Relaxed structures from a DFT study of interstitial Mg in HfZrO4 (Cmmm)

They can include metastable forms and reference structures, such as a clean host or a free molecule. Learned potentials proposed many of the starting structures, and made any amorphous part.

A periodic cell (Hf12MgO48Zr12, charge +1, net moment 1 μB), relaxed in HSE06:
73
Lattice="6.855 -6.8707 0 -6.855 -6.8707 0 0 0 -9.7154" pbc="T T T"
Hf 3.368 -10.361 -9.687
O -1.336 -10.301 -9.686
Hf -3.384 -10.245 -9.692
Hf -0.069 -6.978 -9.684
Hf -6.838 -6.867 -9.696
O -2.118 -6.933 -9.688
O 4.843 -6.91 -9.56
O -1.382 -3.418 -9.629
O 0.022 -12.45 -8.066
Zr 0.027 -10.366 -8.077
O -3.499 -8.988 -8.088
O 3.334 -8.978 -8.126
O 0.025 -8.249 -8.087
Zr -3.479 -6.868 -8.076
Zr 3.34 -6.858 -8.134
O -0.043 -5.586 -8.108
O -3.439 -4.769 -8.067
O 3.413 -4.754 -8.116
Zr 0.057 -3.498 -8.105
O 0.089 -1.394 -8.119
O -1.33 -10.328 -6.478
O 1.347 -10.328 -6.477
Hf 3.462 -10.256 -6.477
O -4.792 -6.888 -6.478
O -2.123 -6.918 -6.477
Hf -0.022 -6.891 -6.479
O 4.711 -6.913 -6.475
O 2.046 -6.849 -6.473
O 1.346 -3.522 -6.477
Hf 3.444 -3.476 -6.478
O -1.297 -3.432 -6.478
Hf -0.077 -0.094 -6.479
O 0.022 -12.451 -4.889
Zr 0.026 -10.367 -4.879
O -3.5 -8.988 -4.867
O 0.026 -8.248 -4.869
Zr -3.479 -6.868 -4.879
O -3.439 -4.769 -4.888
Zr 0.055 -3.498 -4.851
O 3.336 -8.977 -4.828
Zr 3.345 -6.857 -4.825
O -0.043 -5.587 -4.848
O 3.415 -4.753 -4.84
O 0.085 -1.394 -4.836
O 4.837 -6.905 -3.389
Hf 3.367 -10.361 -3.268
O -1.336 -10.301 -3.269
Hf -3.384 -10.246 -3.264
Hf -0.069 -6.979 -3.271
Hf -6.841 -6.868 -3.259
O -2.118 -6.933 -3.267
O -1.382 -3.419 -3.326
O 1.313 -10.355 -3.218
O -4.755 -6.854 -3.22
O 2.046 -6.697 -3.103
O 1.317 -3.649 -3.071
O -0.035 -12.429 -1.62
Zr -0.047 -10.349 -1.62
O -3.425 -8.977 -1.62
O 3.501 -9.04 -1.62
O -0.023 -8.247 -1.62
Zr 3.705 -7.011 -1.613
Zr -3.414 -6.871 -1.62
O -0.174 -5.569 -1.621
Mg 1.696 -5.198 -1.621
O -3.37 -4.782 -1.62
O 3.556 -4.768 -1.619
Zr -0.313 -3.324 -1.62
O -0.009 -1.348 -1.62
O 1.317 -3.65 -0.17
O 2.043 -6.696 -0.144
O 1.313 -10.356 -0.022
O -4.753 -6.855 -0.019

A periodic cell (Hf12MgO48Zr12, net moment 2 μB), relaxed in HSE06:
73
Lattice="6.855 -6.8707 0 -6.855 -6.8707 0 0 0 -9.7154" pbc="T T T"
Hf -6.812 -6.886 -9.713
O -2.108 -6.849 -9.707
Hf -0.058 -6.788 -9.694
Hf -3.38 -3.521 -9.698
O -1.325 -3.459 -9.703
Hf 3.402 -3.412 -9.705
O -1.413 -10.347 -9.6
O 4.878 -6.849 -9.562
Zr 3.341 -6.901 -8.158
O 0.106 -12.377 -8.129
Zr 0.062 -10.268 -8.134
O -3.45 -8.992 -8.077
O 3.449 -9.006 -8.127
O -0.033 -8.171 -8.122
Zr -3.463 -6.908 -8.085
O 0.03 -5.518 -8.096
O -3.459 -4.785 -8.097
O 3.321 -4.794 -8.129
Zr 0.041 -3.396 -8.089
O 0.036 -1.31 -8.078
Hf -0.064 -13.67 -6.495
O -1.303 -10.336 -6.503
Hf 3.436 -10.287 -6.49
O 1.369 -10.247 -6.508
O -4.779 -6.873 -6.49
O -2.111 -6.867 -6.485
Hf -0.012 -6.886 -6.489
O 2.053 -6.927 -6.465
O 4.728 -6.837 -6.473
Hf 3.487 -3.505 -6.486
O -1.321 -3.436 -6.493
O 1.348 -3.431 -6.488
O 0.1 -12.38 -4.851
O -3.466 -8.995 -4.9
O 3.459 -9.003 -4.857
O -0.028 -8.169 -4.852
Zr -3.473 -6.908 -4.89
O 0.027 -5.518 -4.882
O -3.462 -4.786 -4.884
O 3.319 -4.797 -4.851
Zr 0.032 -3.395 -4.894
O 0.016 -1.31 -4.901
Zr 0.079 -10.271 -4.825
Zr 3.365 -6.907 -4.848
O -1.45 -10.33 -3.418
O 4.83 -6.824 -3.367
Hf -6.836 -6.889 -3.274
O -2.107 -6.843 -3.276
Hf -0.052 -6.781 -3.281
Hf -3.373 -3.518 -3.286
O -1.323 -3.456 -3.272
Hf 3.384 -3.421 -3.265
O -4.749 -6.896 -3.236
O 1.303 -3.411 -3.238
O 1.385 -10.089 -3.101
O 2.06 -7.072 -3.124
Zr -0.281 -10.423 -1.672
O 0.013 -12.427 -1.639
O -3.411 -8.974 -1.631
O 3.581 -8.981 -1.625
Mg 1.71 -8.589 -1.639
O -0.16 -8.194 -1.641
Zr -3.406 -6.894 -1.634
Zr 3.701 -6.75 -1.58
O -0.019 -5.516 -1.628
O -3.413 -4.787 -1.635
O 3.406 -4.749 -1.623
Zr -0.025 -3.409 -1.629
O -0.02 -1.329 -1.634
O 2.034 -7.091 -0.173
O 1.364 -10.103 -0.141
O -4.733 -6.893 -0.025
O 1.316 -3.407 -0.027

A periodic cell (Hf12MgO48Zr12, charge -2), relaxed in HSE06:
73
Lattice="6.855 -6.8707 0 -6.855 -6.8707 0 0 0 -9.7154" pbc="T T T"
O -2.114 -6.855 -9.703
Hf -0.054 -6.78 -9.678
Hf -3.372 -3.507 -9.68
O -1.309 -3.43 -9.7
O -1.409 -10.363 -9.544
O 4.907 -6.829 -9.405
Zr 3.301 -6.874 -8.177
O 0.132 -12.362 -8.115
Zr 0.094 -10.273 -8.144
O -3.446 -8.985 -8.074
O 3.46 -8.994 -8.116
O -0.045 -8.163 -8.114
Zr -3.478 -6.91 -8.079
O 0.007 -5.502 -8.082
O -3.424 -4.775 -8.082
O 3.305 -4.776 -8.098
Zr 0.063 -3.368 -8.078
O 0.062 -1.297 -8.084
Hf -3.328 -10.358 -6.456
O -1.286 -10.325 -6.515
Hf 3.454 -10.265 -6.48
O 1.407 -10.226 -6.524
O -4.78 -6.868 -6.481
O -2.115 -6.87 -6.476
Hf -0.014 -6.885 -6.48
Hf 6.767 -6.793 -6.503
O -1.302 -3.409 -6.479
O 1.363 -3.413 -6.476
O 2.03 -6.924 -6.423
O 4.727 -6.826 -6.438
O 0.13 -12.374 -4.86
O -3.476 -8.984 -4.871
Zr -3.481 -6.915 -4.879
O 0.005 -5.505 -4.876
O -3.43 -4.777 -4.876
Zr 0.065 -3.372 -4.878
O 0.027 -1.295 -4.884
Zr 0.133 -10.273 -4.789
O 3.482 -8.991 -4.842
O -0.029 -8.157 -4.842
Zr 3.351 -6.878 -4.817
O 3.31 -4.79 -4.842
O -1.461 -10.329 -3.556
O 4.842 -6.789 -3.391
O -2.111 -6.846 -3.259
Hf -0.05 -6.77 -3.278
Hf -3.362 -3.505 -3.278
O -1.305 -3.43 -3.256
Hf -0.013 -13.725 -3.248
Hf -3.4 -10.31 -3.198
O -4.752 -6.853 -3.24
O 1.325 -3.432 -3.237
O 1.43 -10.058 -3.065
O 2.042 -7.076 -3.116
O 0.087 -12.353 -1.653
Zr -0.318 -10.369 -1.714
O 3.601 -8.965 -1.603
O -3.504 -8.936 -1.609
Mg 1.714 -8.579 -1.632
O -0.173 -8.19 -1.643
Zr -3.439 -6.878 -1.621
O -0.027 -5.514 -1.619
O -3.395 -4.766 -1.623
O 3.327 -4.805 -1.59
Zr 0.021 -3.402 -1.62
O 0.07 -1.338 -1.636
Zr 3.735 -6.783 -1.509
O 1.995 -7.105 -0.19
O 1.389 -10.081 -0.133
Hf -0.01 -13.715 -0.04
Hf -3.402 -10.296 -0.002
O -4.742 -6.846 -0.004
O 1.331 -3.424 -0.003

A periodic cell (Hf12MgO48Zr12, charge -1, net moment 1 μB), relaxed in HSE06:
73
Lattice="6.855 -6.8707 0 -6.855 -6.8707 0 0 0 -9.7154" pbc="T T T"
Hf -0.036 -6.803 -9.682
Hf -3.385 -3.507 -9.698
O -1.328 -3.443 -9.711
Hf 3.401 -3.413 -9.697
O -1.413 -10.379 -9.617
O 4.924 -6.882 -9.478
Zr 3.297 -6.877 -8.212
O 0.122 -12.379 -8.132
Zr 0.055 -10.287 -8.138
O -3.441 -8.987 -8.075
O 3.432 -9.002 -8.134
O -0.071 -8.193 -8.121
Zr -3.449 -6.898 -8.087
O -0.012 -5.504 -8.094
O -3.445 -4.775 -8.095
O 3.303 -4.775 -8.118
Zr 0.029 -3.395 -8.09
O 0.064 -1.314 -8.075
O -1.309 -10.351 -6.507
Hf 3.43 -10.262 -6.496
O 1.367 -10.241 -6.512
O -4.768 -6.861 -6.495
O -2.114 -6.869 -6.477
Hf 0.01 -6.891 -6.501
Hf 6.778 -6.804 -6.505
Hf 3.481 -3.5 -6.48
O -1.327 -3.418 -6.488
O 1.343 -3.439 -6.484
O 2.035 -6.925 -6.404
O 4.741 -6.817 -6.446
O -3.471 -8.992 -4.895
O -0.051 -8.176 -4.857
Zr -3.474 -6.903 -4.888
O 0.002 -5.517 -4.888
O -3.464 -4.774 -4.887
Zr 0.029 -3.398 -4.894
O 0.026 -1.314 -4.9
O 0.112 -12.379 -4.85
Zr 0.076 -10.282 -4.823
O 3.471 -9.002 -4.849
Zr 3.384 -6.892 -4.839
O 3.318 -4.782 -4.846
O -1.451 -10.338 -3.422
O 4.846 -6.815 -3.358
O -2.111 -6.834 -3.27
Hf -0.047 -6.786 -3.287
Hf -3.362 -3.516 -3.288
O -1.323 -3.448 -3.266
Hf 3.383 -3.422 -3.255
Hf 0.005 -0.025 -3.267
O -4.743 -6.897 -3.238
O 1.306 -3.429 -3.245
O 1.39 -10.081 -3.114
O 2.052 -7.057 -3.13
Zr -0.264 -10.421 -1.681
Mg 1.706 -8.574 -1.676
O -0.174 -8.214 -1.665
O 0.077 -12.408 -1.648
O -3.416 -8.978 -1.627
O 3.574 -8.983 -1.623
Zr -3.417 -6.887 -1.631
O -0.023 -5.525 -1.628
O -3.419 -4.781 -1.634
O 3.407 -4.744 -1.619
Zr -0.009 -3.428 -1.627
O 0.027 -1.353 -1.641
Zr 3.702 -6.757 -1.507
O 1.992 -7.111 -0.261
O 1.357 -10.102 -0.145
Hf -6.824 -6.892 -0.026
O -4.723 -6.889 -0.018
O -2.104 -6.86 -0.006
O 1.317 -3.423 -0.02

A periodic cell (Hf12MgO48Zr12, charge +1, net moment 1 μB), relaxed in HSE06:
73
Lattice="6.855 -6.8707 0 -6.855 -6.8707 0 0 0 -9.7154" pbc="T T T"
O -1.334 -10.294 -9.682
Hf 3.379 -10.347 -9.687
Hf -3.386 -10.24 -9.691
Hf -0.058 -6.985 -9.69
Hf -6.823 -6.877 -9.687
O -2.113 -6.931 -9.683
O 4.796 -6.923 -9.611
O -1.388 -3.443 -9.607
O -0.009 -12.46 -8.071
Zr 0.033 -10.365 -8.074
O -3.485 -8.976 -8.083
O 3.327 -8.965 -8.119
O 0.036 -8.252 -8.084
Zr -3.477 -6.86 -8.073
Zr 3.342 -6.849 -8.11
O -0.011 -5.603 -8.116
O -3.443 -4.766 -8.072
O 3.42 -4.754 -8.115
Zr 0.07 -3.505 -8.11
O 0.08 -1.389 -8.119
O 1.352 -10.351 -6.476
O -1.328 -10.326 -6.477
O -4.799 -6.875 -6.478
O -2.119 -6.9 -6.477
Hf -0.037 -6.89 -6.477
O 4.699 -6.913 -6.472
O 2.051 -6.831 -6.476
O 1.357 -3.524 -6.478
Hf 3.445 -3.466 -6.476
Hf -3.382 -3.391 -6.476
O -1.292 -3.442 -6.482
Hf -0.065 -0.093 -6.478
O -0.005 -12.461 -4.883
Zr 0.029 -10.366 -4.88
O -3.483 -8.974 -4.87
O 0.038 -8.251 -4.871
Zr -3.48 -6.862 -4.88
O -3.439 -4.766 -4.883
O 3.328 -8.966 -4.836
Zr 3.337 -6.85 -4.844
O -0.012 -5.601 -4.839
O 3.419 -4.753 -4.838
Zr 0.066 -3.506 -4.845
O 0.081 -1.39 -4.835
O -1.335 -10.295 -3.271
Hf 3.376 -10.349 -3.268
Hf -3.389 -10.241 -3.264
Hf -0.06 -6.986 -3.264
Hf -6.826 -6.879 -3.267
O -2.113 -6.932 -3.272
O 4.796 -6.913 -3.347
O -1.389 -3.433 -3.343
O 1.311 -10.375 -3.215
O -4.758 -6.848 -3.214
O 2.081 -6.711 -3.069
O 1.325 -3.644 -3.067
O -0.076 -12.45 -1.619
Zr -0.052 -10.36 -1.62
O -3.429 -8.967 -1.619
O 3.515 -9.025 -1.621
O -0.018 -8.259 -1.619
Zr 3.731 -7.003 -1.621
Zr -3.395 -6.866 -1.619
O -0.165 -5.59 -1.619
Mg 1.704 -5.178 -1.619
O -3.371 -4.776 -1.62
O 3.573 -4.765 -1.62
Zr -0.322 -3.352 -1.619
O -0.108 -1.331 -1.618
O 2.083 -6.711 -0.172
O 1.326 -3.644 -0.17
O 1.311 -10.378 -0.025
O -4.758 -6.851 -0.024

A periodic cell (Hf12MgO48Zr12, charge +2), relaxed in DD-RSH-CAM:
73
Lattice="6.855 -6.8707 0 -6.855 -6.8707 0 0 0 -9.7154" pbc="T T T"
Hf -3.375 -10.25 -9.697
O -1.328 -10.298 -9.688
Hf -0.073 -6.976 -9.695
Hf -6.819 -6.862 -9.682
O -2.119 -6.928 -9.688
Hf -3.482 -3.494 -9.681
O 4.78 -6.916 -9.639
O -1.372 -3.439 -9.64
O -0.004 -12.456 -8.071
Zr 0.026 -10.355 -8.076
O -3.486 -8.989 -8.093
O 3.35 -8.971 -8.122
O 0.039 -8.237 -8.093
Zr -3.473 -6.871 -8.076
Zr 3.357 -6.848 -8.102
O -0.01 -5.597 -8.111
O -3.443 -4.771 -8.07
O 3.418 -4.758 -8.111
Zr 0.051 -3.508 -8.103
O 0.058 -1.385 -8.122
O -1.325 -10.318 -6.477
O 1.338 -10.333 -6.477
Hf 3.455 -10.263 -6.477
O -4.785 -6.893 -6.477
O -2.121 -6.909 -6.477
Hf -0.029 -6.893 -6.477
O 2.071 -6.851 -6.477
O 4.704 -6.904 -6.477
O -1.295 -3.45 -6.477
O 1.337 -3.503 -6.477
Hf 3.437 -3.463 -6.477
Hf -0.047 -0.092 -6.477
O -0.004 -12.456 -4.884
Zr 0.026 -10.355 -4.878
O -3.486 -8.989 -4.861
O 0.039 -8.237 -4.861
Zr -3.473 -6.871 -4.878
Zr 3.357 -6.848 -4.852
O -3.443 -4.77 -4.884
Zr 0.05 -3.507 -4.853
O 3.35 -8.971 -4.832
O -0.01 -5.597 -4.844
O 3.418 -4.758 -4.843
O 0.058 -1.385 -4.832
Hf -3.375 -10.251 -3.257
O -1.328 -10.298 -3.266
Hf -0.073 -6.976 -3.259
Hf -6.82 -6.862 -3.273
O -2.119 -6.927 -3.266
O 4.78 -6.917 -3.315
Hf -3.483 -3.494 -3.272
O -1.372 -3.439 -3.315
O 1.313 -10.363 -3.218
O -4.761 -6.863 -3.219
O 2.094 -6.714 -3.064
O 1.313 -3.639 -3.064
O -0.064 -12.444 -1.619
Zr -0.038 -10.355 -1.619
O -3.416 -8.975 -1.619
O 3.523 -9.039 -1.619
O -0.032 -8.25 -1.619
Zr 3.711 -7.047 -1.619
Zr -3.41 -6.871 -1.619
O -0.14 -5.581 -1.619
Mg 1.704 -5.179 -1.618
O -3.384 -4.783 -1.619
O 3.547 -4.775 -1.619
Zr -0.302 -3.309 -1.619
O -0.116 -1.316 -1.619
O 2.095 -6.715 -0.175
O 1.314 -3.64 -0.175
O 1.314 -10.363 -0.021
O -4.761 -6.863 -0.02

A periodic cell (Hf12MgO48Zr12, charge +1, net moment 1 μB), relaxed in DD-RSH-CAM:
73
Lattice="6.855 -6.8707 0 -6.855 -6.8707 0 0 0 -9.7154" pbc="T T T"
O -1.329 -10.301 -9.691
Hf 3.381 -10.345 -9.69
Hf -3.383 -10.24 -9.691
Hf -0.062 -6.984 -9.69
Hf -6.826 -6.88 -9.689
O -2.117 -6.924 -9.692
O 4.791 -6.917 -9.617
O -1.383 -3.446 -9.614
O -0.006 -12.462 -8.073
Zr 0.028 -10.364 -8.079
O -3.474 -8.977 -8.085
O 3.336 -8.967 -8.118
O 0.026 -8.252 -8.087
Zr -3.472 -6.861 -8.079
Zr 3.348 -6.846 -8.105
O -0.017 -5.605 -8.112
O -3.444 -4.764 -8.074
O 3.426 -4.751 -8.111
Zr 0.063 -3.508 -8.105
O 0.072 -1.387 -8.116
O -1.324 -10.331 -6.477
O 1.336 -10.346 -6.476
Hf 3.461 -10.266 -6.477
O -4.783 -6.88 -6.478
O -2.123 -6.895 -6.478
Hf -0.031 -6.894 -6.479
O 4.706 -6.912 -6.473
O 2.057 -6.837 -6.476
O 1.351 -3.518 -6.479
Hf 3.438 -3.461 -6.476
O -1.299 -3.443 -6.481
Hf -0.053 -0.089 -6.477
O -0.002 -12.462 -4.88
Zr 0.025 -10.365 -4.876
O -3.473 -8.975 -4.867
O 0.026 -8.249 -4.869
Zr -3.475 -6.862 -4.875
O -3.441 -4.764 -4.881
O 3.335 -8.969 -4.838
Zr 3.345 -6.848 -4.849
O -0.019 -5.604 -4.843
O 3.424 -4.751 -4.842
Zr 0.06 -3.509 -4.849
O 0.072 -1.389 -4.837
O -1.33 -10.302 -3.262
Hf 3.379 -10.346 -3.265
Hf -3.385 -10.242 -3.264
Hf -0.064 -6.985 -3.263
Hf -6.828 -6.881 -3.265
O -2.118 -6.925 -3.263
O 4.791 -6.909 -3.341
O -1.383 -3.438 -3.337
O 1.311 -10.368 -3.22
O -4.758 -6.855 -3.219
O 2.08 -6.705 -3.076
O 1.326 -3.651 -3.073
O -0.066 -12.45 -1.619
Zr -0.038 -10.36 -1.62
O -3.425 -8.969 -1.62
O 3.508 -9.028 -1.621
O -0.022 -8.257 -1.619
Zr 3.713 -7.008 -1.621
Zr -3.409 -6.866 -1.619
O -0.144 -5.594 -1.619
Mg 1.704 -5.178 -1.619
O -3.382 -4.777 -1.62
O 3.552 -4.761 -1.62
Zr -0.305 -3.348 -1.618
O -0.101 -1.327 -1.618
O 2.082 -6.704 -0.166
O 1.328 -3.651 -0.163
O 1.311 -10.371 -0.019
O -4.758 -6.858 -0.019

A periodic cell (Hf12MgO48Zr12, charge +1, net moment 1 μB), relaxed in DD-RSH-CAM:
73
Lattice="6.855 -6.8707 0 -6.855 -6.8707 0 0 0 -9.7154" pbc="T T T"
Hf 3.372 -10.356 -9.688
O -1.33 -10.307 -9.693
Hf -3.381 -10.25 -9.692
Hf -0.074 -6.974 -9.686
Hf -6.845 -6.87 -9.692
O -2.126 -6.925 -9.694
O -1.37 -3.422 -9.643
O 4.84 -6.901 -9.545
O 0.022 -12.45 -8.066
Zr 0.024 -10.365 -8.075
O -3.486 -8.989 -8.093
O 3.342 -8.978 -8.123
O 0.016 -8.246 -8.09
Zr -3.478 -6.867 -8.072
Zr 3.347 -6.854 -8.131
O -0.045 -5.589 -8.103
O -3.438 -4.766 -8.071
O 3.417 -4.75 -8.111
Zr 0.049 -3.501 -8.099
O 0.079 -1.395 -8.114
O -1.33 -10.33 -6.478
O 1.337 -10.326 -6.478
Hf 3.452 -10.262 -6.477
O -4.784 -6.89 -6.478
O -2.125 -6.912 -6.477
Hf -0.019 -6.894 -6.478
O 2.055 -6.851 -6.474
O 4.71 -6.908 -6.475
O 1.337 -3.517 -6.477
Hf 3.436 -3.469 -6.478
O -1.3 -3.436 -6.478
Hf -0.068 -0.089 -6.478
O 0.02 -12.45 -4.888
Zr 0.023 -10.366 -4.881
O -3.486 -8.989 -4.862
O 0.016 -8.245 -4.865
Zr -3.479 -6.867 -4.882
O -0.045 -5.589 -4.852
O -3.438 -4.766 -4.884
Zr 0.048 -3.502 -4.856
O 3.344 -8.978 -4.833
Zr 3.351 -6.853 -4.828
O 3.419 -4.749 -4.845
O 0.077 -1.395 -4.841
O 4.834 -6.9 -3.404
Hf 3.372 -10.355 -3.267
Hf -3.381 -10.251 -3.263
O -1.33 -10.307 -3.262
Hf -0.073 -6.975 -3.27
Hf -6.848 -6.871 -3.264
O -2.126 -6.926 -3.262
O -1.37 -3.423 -3.312
O 1.312 -10.353 -3.224
O -4.754 -6.858 -3.228
O 2.043 -6.696 -3.125
O 1.317 -3.655 -3.073
O -0.029 -12.432 -1.62
Zr -0.032 -10.35 -1.62
O -3.42 -8.979 -1.62
O 3.496 -9.048 -1.619
O -0.029 -8.247 -1.62
Zr 3.696 -7.019 -1.614
Zr -3.431 -6.872 -1.62
O -0.15 -5.574 -1.621
Mg 1.701 -5.211 -1.621
O -3.386 -4.782 -1.62
O 3.539 -4.765 -1.619
Zr -0.287 -3.317 -1.62
O -0.006 -1.344 -1.62
O 1.316 -3.656 -0.167
O 2.041 -6.694 -0.12
O 1.312 -10.353 -0.016
O -4.753 -6.859 -0.012

A periodic cell (Hf12MgO48Zr12, net moment 2 μB), relaxed in DD-RSH-CAM:
73
Lattice="6.855 -6.8707 0 -6.855 -6.8707 0 0 0 -9.7154" pbc="T T T"
Hf -3.449 -10.279 -9.704
Hf -6.816 -6.889 -9.711
O -2.114 -6.855 -9.713
Hf -0.063 -6.797 -9.696
Hf -3.377 -3.515 -9.699
O -1.319 -3.454 -9.709
O -1.413 -10.341 -9.595
O 4.873 -6.859 -9.565
Zr 3.355 -6.903 -8.159
O 0.098 -12.381 -8.128
Zr 0.053 -10.267 -8.135
O -3.454 -8.992 -8.075
O 3.453 -9.007 -8.122
O -0.036 -8.17 -8.117
Zr -3.458 -6.905 -8.084
O 0.025 -5.523 -8.102
O -3.453 -4.781 -8.099
O 3.329 -4.792 -8.13
Zr 0.035 -3.399 -8.088
O 0.039 -1.31 -8.076
Hf -0.059 -13.672 -6.494
O -1.303 -10.331 -6.5
O 1.358 -10.251 -6.503
Hf 3.431 -10.289 -6.49
O -4.771 -6.866 -6.489
O -2.112 -6.867 -6.486
Hf -0.006 -6.883 -6.489
O 2.065 -6.922 -6.47
O 4.728 -6.842 -6.474
Hf 3.482 -3.502 -6.487
O -1.319 -3.436 -6.493
O 1.339 -3.437 -6.489
O -3.469 -8.994 -4.902
O 3.462 -9.004 -4.862
O -0.032 -8.167 -4.858
Zr -3.467 -6.905 -4.89
O 0.022 -5.522 -4.879
O -3.457 -4.781 -4.878
O 3.327 -4.793 -4.852
Zr 0.028 -3.398 -4.894
O 0.02 -1.31 -4.902
O 0.092 -12.381 -4.849
Zr 0.066 -10.269 -4.826
Zr 3.374 -6.908 -4.848
O -1.444 -10.321 -3.418
O 4.829 -6.828 -3.37
O -2.113 -6.848 -3.271
Hf -0.055 -6.787 -3.28
Hf -3.368 -3.509 -3.284
O -1.317 -3.45 -3.267
Hf 3.389 -3.418 -3.268
Hf 0.015 -0.021 -3.274
O -4.746 -6.893 -3.243
O 1.301 -3.415 -3.245
O 1.385 -10.082 -3.124
O 2.058 -7.075 -3.136
Zr -0.262 -10.435 -1.665
O 0.02 -12.439 -1.637
O -3.419 -8.973 -1.632
O 3.56 -8.984 -1.624
Mg 1.71 -8.59 -1.639
O -0.14 -8.192 -1.642
Zr -3.419 -6.892 -1.635
Zr 3.68 -6.738 -1.584
O -0.021 -5.521 -1.628
O -3.412 -4.782 -1.636
O 3.4 -4.736 -1.624
Zr -0.012 -3.411 -1.629
O -0.012 -1.331 -1.633
O 2.033 -7.098 -0.152
O 1.366 -10.1 -0.126
O -4.731 -6.889 -0.019
O 1.312 -3.409 -0.02

A periodic cell (Hf12MgO48Zr12, charge -2), relaxed in DD-RSH-CAM:
73
Lattice="6.855 -6.8707 0 -6.855 -6.8707 0 0 0 -9.7154" pbc="T T T"
Hf -3.407 -10.286 -9.698
O -2.121 -6.867 -9.708
Hf -0.065 -6.791 -9.677
Hf -3.373 -3.501 -9.682
O -1.304 -3.429 -9.703
O -1.409 -10.358 -9.573
O 4.943 -6.865 -9.412
Zr 3.324 -6.865 -8.204
O 0.129 -12.369 -8.121
Zr 0.069 -10.277 -8.144
O -3.452 -8.977 -8.065
O 3.461 -8.999 -8.117
O -0.053 -8.164 -8.107
Zr -3.469 -6.902 -8.074
O 0.004 -5.51 -8.089
O -3.416 -4.772 -8.086
O 3.317 -4.761 -8.094
Zr 0.053 -3.373 -8.078
O 0.082 -1.304 -8.078
Hf -3.336 -10.356 -6.45
O -1.294 -10.327 -6.524
Hf 3.436 -10.263 -6.483
O 1.394 -10.239 -6.535
O -4.764 -6.853 -6.48
O -2.112 -6.866 -6.475
Hf 0.009 -6.884 -6.477
Hf 6.777 -6.795 -6.508
O -1.303 -3.411 -6.48
O 1.348 -3.428 -6.476
O 2.045 -6.908 -6.414
O 4.739 -6.823 -6.429
O 0.121 -12.387 -4.862
O -3.495 -8.976 -4.876
Zr -3.47 -6.91 -4.88
O -0.003 -5.507 -4.87
O -3.425 -4.768 -4.87
Zr 0.058 -3.38 -4.881
O 0.034 -1.302 -4.893
Zr 0.118 -10.279 -4.77
O 3.49 -8.988 -4.848
O -0.027 -8.152 -4.843
Zr 3.377 -6.872 -4.817
O 3.314 -4.782 -4.835
O -1.49 -10.295 -3.569
O 4.842 -6.792 -3.356
Hf 6.846 -6.866 -3.268
O -2.116 -6.849 -3.255
Hf -0.048 -6.777 -3.277
Hf -3.352 -3.494 -3.28
Hf -3.411 -10.299 -3.196
O -4.742 -6.856 -3.242
O -1.298 -3.418 -3.25
O 1.313 -3.432 -3.237
O 1.453 -10.045 -3.077
O 2.043 -7.071 -3.125
Zr -0.283 -10.391 -1.754
O 0.08 -12.384 -1.661
O -0.158 -8.193 -1.654
O 3.579 -8.966 -1.593
O -3.499 -8.935 -1.602
Mg 1.71 -8.583 -1.632
Zr -3.444 -6.873 -1.624
O -0.033 -5.517 -1.616
O -3.389 -4.763 -1.626
O 3.319 -4.776 -1.58
Zr 0.028 -3.408 -1.618
O 0.061 -1.335 -1.64
Zr 3.684 -6.759 -1.47
O 1.963 -7.127 -0.179
O 1.384 -10.092 -0.12
Hf 0.011 -13.726 -0.038
O -4.727 -6.842 -0.002
O 1.321 -3.418 0

A periodic cell (Hf12MgO48Zr12, charge -1, net moment 1 μB), relaxed in HSE06:
73
Lattice="6.855 -6.8707 0 -6.855 -6.8707 0 0 0 -9.7154" pbc="T T T"
O 4.904 -7.155 -9.658
O -2.107 -6.836 -9.712
Hf -0.071 -6.826 -9.71
Hf -3.37 -3.501 -9.695
O -1.305 -3.455 -9.709
Hf 0.052 -0.076 -9.695
O -1.439 -10.399 -9.543
Zr 3.399 -6.778 -8.25
O 0.046 -12.406 -8.138
Zr 0.081 -10.286 -8.147
O -3.458 -8.996 -8.122
O 3.432 -8.993 -8.136
O -0.043 -8.187 -8.124
Zr -3.44 -6.944 -8.087
O 0.07 -5.543 -8.112
O -3.445 -4.776 -8.092
Zr 0.047 -3.42 -8.083
O 0.081 -1.336 -8.049
O 3.32 -4.773 -7.89
Hf -0.046 -13.676 -6.485
O -1.279 -10.288 -6.476
O 1.367 -10.264 -6.489
Hf -3.35 -10.235 -6.474
Hf 3.44 -10.224 -6.516
O -2.094 -6.858 -6.486
Hf 0.031 -6.897 -6.493
O 2.072 -6.915 -6.471
O -4.777 -6.84 -6.493
O 4.753 -6.818 -6.471
O -1.318 -3.446 -6.503
O 1.339 -3.397 -6.47
O 3.48 -8.963 -4.853
O -3.482 -8.888 -4.897
O -0.008 -8.17 -4.855
Zr -3.459 -6.814 -4.893
Zr 3.404 -6.828 -4.871
O 0.026 -5.518 -4.886
O -3.455 -4.74 -4.89
O 3.348 -4.737 -4.854
Zr 0.029 -3.399 -4.894
O -0.023 -1.306 -4.887
O 0.09 -12.384 -4.841
Zr 0.074 -10.274 -4.836
O -1.419 -10.291 -3.413
Hf -3.459 -10.165 -3.281
O -2.109 -6.832 -3.274
Hf -0.049 -6.786 -3.29
O 4.798 -6.785 -3.291
Hf -3.358 -3.488 -3.266
O -1.314 -3.469 -3.258
O 1.3 -3.368 -3.264
Hf -0.012 -0.022 -3.261
O -4.765 -6.861 -3.239
O 1.359 -10.126 -3.136
O 2.049 -7.06 -3.1
O 3.294 -4.712 -1.849
Mg 1.698 -8.616 -1.699
O -0.175 -8.21 -1.652
O -0.064 -12.46 -1.602
Zr -0.314 -10.437 -1.62
O -3.397 -8.977 -1.59
O 3.548 -9.008 -1.64
Zr -3.431 -6.925 -1.633
O -0.006 -5.531 -1.631
O -3.412 -4.79 -1.637
Zr 0.009 -3.428 -1.63
O 0.058 -1.351 -1.648
Zr 3.62 -6.632 -1.492
O 1.997 -7.192 -0.208
O 1.348 -10.146 -0.131
O -4.735 -6.876 -0.018
Hf 3.4 -3.73 0.001
O 1.325 -3.482 -0.015
